Tetragonal BaCu2GaS4 from first principles

The starting structure is a calculated one from the Alexandria database (agm004774310).

r2SCAN: meta-GGA DFT (our DFT code), gave the structure
HSE06: hybrid DFT (our DFT code), at the r2SCAN geometry
PBEsol: plane-wave DFT (our DFT code), relaxed for itself
HSE12+SOC: hybrid DFT (our DFT code), at the r2SCAN geometry

Computing times, on virtual CPUs of a shared AMD EPYC server
Method | k-points | One run
r2SCAN (our DFT code) | 8×8×8 | 1.9 min on 1 CPU
PBEsol (our DFT code) | 8×8×8 | 67 s on 1 CPU
MS-PBEl (VASP) | 8×8×8 | not given
TPSS (VASP) | 8×8×8 | not given
HSE06 (our DFT code) | 7×7×7 | 64 s on 8 CPUs
HSE12+SOC (our DFT code) | 7×7×7 | 5.1 min on 16 CPUs
One run is the wall time to compute the 8-atom cell from scratch, at fixed geometry with those k-points, plus any analysis of its bands, orbitals and charges, which differs between methods.

The formation energy's elemental references include the S8 molecule. HSE06 tends to make a metal's bands too wide and its moments too large, so a GGA is often nearer to measurement. HSE12+SOC tends to make a metal's bands too wide and its moments too large, so a GGA is often nearer to measurement. HSE12 is a refit of the screened hybrid HSE06, with more exact exchange. The density of states is a broadened average over interpolated bands, and can be 20% or more from the value at the Fermi level itself.

The crystal is tetragonal (I-42m). Its primitive cell in POSCAR format:
BaCu2GaS4
1.0
-3.2028 3.2028 4.1131
3.2028 -3.2028 4.1131
3.2028 3.2028 -4.1131
S Cu Ga Ba
4 2 1 1
Direct
0.5284 0.5284 0.3975
0.4716 0.8691 0
0.1309 0.1309 0.6025
0.8691 0.4716 0
0.75 0.25 0.5
0.25 0.75 0.5
0.5 0.5 0
0 0 0

At 0 K, r2SCAN finds no imaginary vibration in a supercell of 64 atoms.

Property | Method and value
Formation energy (eV/atom) | r2SCAN gives −1.001, PBEsol gives −0.861
Volume per atom (Å³) | r2SCAN gives 21.10, PBEsol gives 20.34
Bulk modulus (GPa) | PBEsol gives 67
Density of states at E_F (states/eV per atom) | r2SCAN gives 0.48, HSE06 gives 0.40, PBEsol gives 0.45, HSE12+SOC gives 0.37
Shear modulus (GPa) | PBEsol gives 23
Debye temperature from elasticity (K) | PBEsol gives 272
Highest phonon at Γ (cm⁻¹) | PBEsol gives 365

It has no band gap in r2SCAN, and the states at the Fermi level are mainly S p and Cu d. It has none in HSE06 or HSE12+SOC either.